Relaxed structures: Hf2NbN2

In Hf2NbN2, every Hf atom was replaced by Ti or Ru. Each began in the structure of Hf2NbN2, and the atoms and the lattice relaxed within its symmetry.

Ru2NbN2 (R3m), held on the lattice of Hf2NbN2, relaxed in PBE (VASP):
{"group": "R3m", "cell": {"a": 3.181, "c": 22.956}, "sites": [["N", "3a", 0, 0, 0.3541], ["N", "3a", 0, 0, 0.5863], ["Nb", "3a", 0, 0, 0.221], ["Ru", "3a", 0, 0, 0.0416], ["Ru", "3a", 0, 0, 0.797]]}
